Trigonal Co3InSi6 from first principles

The starting structure is that of Ni3AuSi6 (R-3m), with Ni replaced by Co, and Au replaced by In.

Method
VASP relaxed the atoms and the lattice in PBE, with PBE PAW potentials (Si, Co, In_d), a 520 eV cutoff, Gaussian smearing of 0.1 eV and 8×8×8 k-points along the computed cell's own vectors. The spins are collinear and spin–orbit coupling is left out, so no moment has an orbital part. An atom's moment is the part within a sphere round it, so the atoms' moments needn't add up to the cell's.

Computing times, on virtual CPUs of a shared Intel Xeon server
Method | k-points | Work | Runs | Total CPU time
PBE (VASP) | 8×8×8 | 1 cell of 10 atoms, relaxed | 7 | 6.3 h
A total includes any relaxation, mostly from another method's geometry, and further runs for band edges, spin states, other properties or references, whose cells and meshes can differ.

The PBE formation energy is against the pure elements, each relaxed by the same method, and has no fitted corrections. In a test on known compounds, such values lay typically 0.05 eV per atom from measured enthalpies, and over 0.18 in one case of ten. It doesn't show whether the crystal is stable against other compounds.

Structure
The crystal is trigonal, R-3m (No. 166, hexagonal axes), with a = 3.805 Å, c = 34.225 Å. These and the sites are of the conventional cell, and the computed one has 10 atoms.

Element | Site | Position | Spin moment in PBE (μB)
Si | 6c | 0, 0, 0.2756 | 0.00
Si | 6c | 0, 0, 0.4331 | 0.00
Si | 6c | 0, 0, 0.1437 | 0.00
Co | 3b | 0, 0, 1/2 | 0.00
Co | 6c | 0, 0, 0.0752 | 0.00
In | 3a | 0, 0, 0 | 0.00

Results
Property | Method and value
Net spin moment of the 10-atom cell | PBE gives 0.00 μB
Formation energy | PBE gives −0.379 eV/atom
Volume | PBE gives 14.30 Å³ per atom

In PBE the state given has no atom with a moment of 0.1 μB or more, and no gap or one of under 0.1 eV. Its spins started with sizes of 2.5 μB on Co. The crystal was first relaxed from a start with parallel spins, and two other patterns of signs were then tried at that geometry. Both ended with much the same moments as the first. An order that wasn't tried may lie lower. The relaxation kept the symmetry of the atoms and their starting spins. Any distortions of under 0.02 Å were then averaged out.